Relaxed structures: CaAlSi

In CaAlSi, one Si atom in 8 was replaced by Ge or Sn. All runs used one cell of 24 atoms, in which the atoms and the lattice relaxed.

CaAlSi (P-6m2), relaxed in r2SCAN (VASP):
{"group": "P-6m2", "cell": {"a": 4.189, "c": 4.411}, "sites": [["Al", "1d", "1/3", "2/3", 0.5], ["Ca", "1e", "2/3", "1/3", 0], ["Si", "1b", 0, 0, 0.5]]}

CaAlSi (P-6m2), relaxed in PBE+D3 (CP2K):
{"group": "P-6m2", "cell": {"a": 4.185, "c": 4.341}, "sites": [["Al", "1d", "1/3", "2/3", 0.5], ["Ca", "1e", "2/3", "1/3", 0], ["Si", "1b", 0, 0, 0.5]]}

Ge substituting for Si in CaAlSi (P-6m2), 1 in 8, relaxed in r2SCAN (VASP):
{"group": "P-6m2", "cell": {"a": 8.388, "c": 8.826}, "sites": [["Al", "1e", "2/3", "1/3", 0], ["Al", "1f", "2/3", "1/3", 0.5], ["Al", "3j", 0.1681, 0.3361, 0], ["Al", "3k", 0.1666, 0.3332, 0.5], ["Ca", "2h", "1/3", "2/3", 0.251], ["Ca", "6n", 0.3339, 0.1669, 0.2505], ["Ge", "1a", 0, 0, 0], ["Si", "1b", 0, 0, 0.5], ["Si", "3j", 0.5001, 0.0003, 0], ["Si", "3k", 0.5, 0, 0.5]]}

Ge substituting for Si in CaAlSi (P-6m2), 1 in 8, relaxed in PBE (VASP):
{"group": "P-6m2", "cell": {"a": 8.43, "c": 8.764}, "sites": [["Al", "1e", "2/3", "1/3", 0], ["Al", "1f", "2/3", "1/3", 0.5], ["Al", "3j", 0.1683, 0.3367, 0], ["Al", "3k", 0.1665, 0.3331, 0.5], ["Ca", "2h", "1/3", "2/3", 0.2511], ["Ca", "6n", 0.3343, 0.1672, 0.2507], ["Ge", "1a", 0, 0, 0], ["Si", "1b", 0, 0, 0.5], ["Si", "3j", 0.5002, 0.0004, 0], ["Si", "3k", 0.5, 0, 0.5]]}

Ge substituting for Si in CaAlSi (P-6m2), 1 in 8, relaxed in PBE+D3 (CP2K):
{"group": "P-6m2", "cell": {"a": 8.385, "c": 8.69}, "sites": [["Al", "1e", "2/3", "1/3", 0], ["Al", "1f", "2/3", "1/3", 0.5], ["Al", "3j", 0.1686, 0.3372, 0], ["Al", "3k", 0.1665, 0.333, 0.5], ["Ca", "2h", "1/3", "2/3", 0.2512], ["Ca", "6n", 0.3344, 0.1672, 0.2508], ["Ge", "1a", 0, 0, 0], ["Si", "1b", 0, 0, 0.5], ["Si", "3j", 0.5002, 0.0005, 0], ["Si", "3k", 0.5, 0, 0.5]]}

Sn substituting for Si in CaAlSi (P-6m2), 1 in 8, relaxed in r2SCAN (VASP):
{"group": "P-6m2", "cell": {"a": 8.463, "c": 8.848}, "sites": [["Al", "1e", "2/3", "1/3", 0], ["Al", "1f", "2/3", "1/3", 0.5], ["Al", "3j", 0.1747, 0.3494, 0], ["Al", "3k", 0.1662, 0.3325, 0.5], ["Ca", "2h", "1/3", "2/3", 0.2548], ["Ca", "6n", 0.3383, 0.1691, 0.252], ["Si", "1b", 0, 0, 0.5], ["Si", "3j", 0.501, 0.0019, 0], ["Si", "3k", 0.0003, 0.5002, 0.5], ["Sn", "1a", 0, 0, 0]]}

Sn substituting for Si in CaAlSi (P-6m2), 1 in 8, relaxed in PBE (VASP):
{"group": "P-6m2", "cell": {"a": 8.505, "c": 8.782}, "sites": [["Al", "1e", "2/3", "1/3", 0], ["Al", "1f", "2/3", "1/3", 0.5], ["Al", "3j", 0.175, 0.35, 0], ["Al", "3k", 0.1662, 0.3323, 0.5], ["Ca", "2h", "1/3", "2/3", 0.255], ["Ca", "6n", 0.3388, 0.1694, 0.2522], ["Si", "1b", 0, 0, 0.5], ["Si", "3j", 0.5012, 0.0023, 0], ["Si", "3k", 0.0004, 0.5002, 0.5], ["Sn", "1a", 0, 0, 0]]}

Sn substituting for Si in CaAlSi (P-6m2), 1 in 8, relaxed in PBE+D3 (CP2K):
{"group": "P-6m2", "cell": {"a": 8.46, "c": 8.714}, "sites": [["Al", "1e", "2/3", "1/3", 0], ["Al", "1f", "2/3", "1/3", 0.5], ["Al", "3j", 0.1754, 0.3507, 0], ["Al", "3k", 0.1662, 0.3323, 0.5], ["Ca", "2h", "1/3", "2/3", 0.255], ["Ca", "6n", 0.3392, 0.1696, 0.2524], ["Si", "1b", 0, 0, 0.5], ["Si", "3j", 0.5013, 0.0026, 0], ["Si", "3k", 0.0003, 0.5002, 0.5], ["Sn", "1a", 0, 0, 0]]}
